Relaxed structures: BaZrO3

In BaZrO3, one Ba atom in 7 was replaced by Li, Ca or In. All runs used one cell of 35 atoms, in which the atoms and the lattice relaxed.

Li substituting for Ba in BaZrO3 (Pm-3m), 1 in 7, relaxed in LDA (VASP) (doubtful: the result may have an error that comes from the set-up or the analysis):
35
Lattice="4.1509 5.8786 -0.0045 8.3015 -2.9369 -2.9359 -4.1511 5.8832 -5.8819" pbc="T T T"
Ba 4.141 2.938 -8.699
Zr 6.24 5.868 -8.732
O 2.065 4.369 -7.225
O 6.2 4.4 -7.196
O 2.138 7.275 -7.152
O 6.237 7.331 -7.207
O 8.307 2.986 -5.78
Ba 4.157 5.932 -5.826
Zr 2.036 8.82 -5.789
Zr 2.077 2.92 -5.727
Zr 6.223 2.927 -5.728
Ba -0.003 5.874 -5.747
Ba 8.308 5.881 -5.749
O 4.146 8.837 -5.71
O 4.146 2.955 -5.638
O -0.011 8.766 -5.627
O 6.358 1.381 -4.336
O -2.119 4.394 -4.259
O 2.113 4.388 -4.264
O 10.469 4.385 -4.27
O 6.121 7.248 -4.341
O 6.144 4.33 -4.213
O 2.129 7.355 -4.249
Li 4.214 3.841 -3.678
O 4.154 -0.154 -2.865
Zr 6.206 0.02 -2.81
Ba 0.01 2.927 -2.821
Ba 8.283 2.932 -2.799
O 4.158 5.706 -2.827
Zr 2.099 5.857 -2.802
Zr 6.25 5.884 -2.806
O 8.3 -0.045 -2.727
O 1.946 1.407 -1.3
O 1.941 4.453 -1.269
O 6.317 4.46 -1.257

Ca substituting for Ba in BaZrO3 (Pm-3m), 1 in 7, relaxed in LDA (VASP) (doubtful: the result may have an error that comes from the set-up or the analysis):
35
Lattice="4.1569 5.8817 0.0178 8.2898 -2.9327 -2.927 -4.1509 5.8596 -5.865" pbc="T T T"
Ba 4.111 2.909 -8.668
Zr 6.227 5.87 -8.702
O 2.06 4.415 -7.173
O 6.145 4.372 -7.23
O 2.102 7.335 -7.16
O 6.209 7.324 -7.15
Zr 2.04 2.918 -5.737
Zr 6.199 2.934 -5.726
O 8.275 2.924 -5.71
Ba 8.284 5.833 -5.747
Ba -0.014 5.88 -5.739
Ba 4.132 5.855 -5.728
Zr 2.046 8.798 -5.729
O 4.123 2.945 -5.606
O -0.004 8.828 -5.628
O 4.144 8.817 -5.646
O 6.262 4.469 -4.286
O 10.317 4.472 -4.268
O 2.063 7.315 -4.261
O 2.145 1.487 -4.231
O 2.122 4.347 -4.186
O -2.099 4.36 -4.198
O 6.086 1.588 -4.147
Ca 3.978 2.476 -3.161
Zr 6.206 0.011 -2.801
O 8.281 0.022 -2.841
O 4.132 0.116 -2.783
Ba -0.003 2.921 -2.821
Ba 8.269 2.928 -2.801
Zr 2.084 5.849 -2.788
Zr 6.184 5.831 -2.776
O 4.154 6.005 -2.727
O 2.184 1.584 -1.437
O 2.039 4.528 -1.216
O 6.293 4.505 -1.223

In substituting for Ba in BaZrO3 (Pm-3m), 1 in 7, spin-polarized, relaxed in LDA (VASP) (doubtful: the result may have an error that comes from the set-up or the analysis):
{"group": "R3", "cell": {"a": 15.545, "c": 7.214}, "sites": [["Ba", "9b", 0.0469, 0.2396, 0.2287], ["Ba", "9b", 0.1419, 0.7149, 0.5603], ["In", "3a", 0, 0, 0.4664], ["O", "9b", 0.0265, 0.6203, 0.8909], ["O", "9b", 0.0272, 0.1263, 0.9162], ["O", "9b", 0.0696, 0.3574, 0.5665], ["O", "9b", 0.0734, 0.8514, 0.5658], ["O", "9b", 0.1116, 0.0898, 0.2476], ["O", "9b", 0.1684, 0.3382, 0.8926], ["O", "9b", 0.1881, 0.4477, 0.2348], ["Zr", "3a", 0, 0, 0.041], ["Zr", "9b", 0.048, 0.2378, 0.7277], ["Zr", "9b", 0.1434, 0.7149, 0.0652]]}
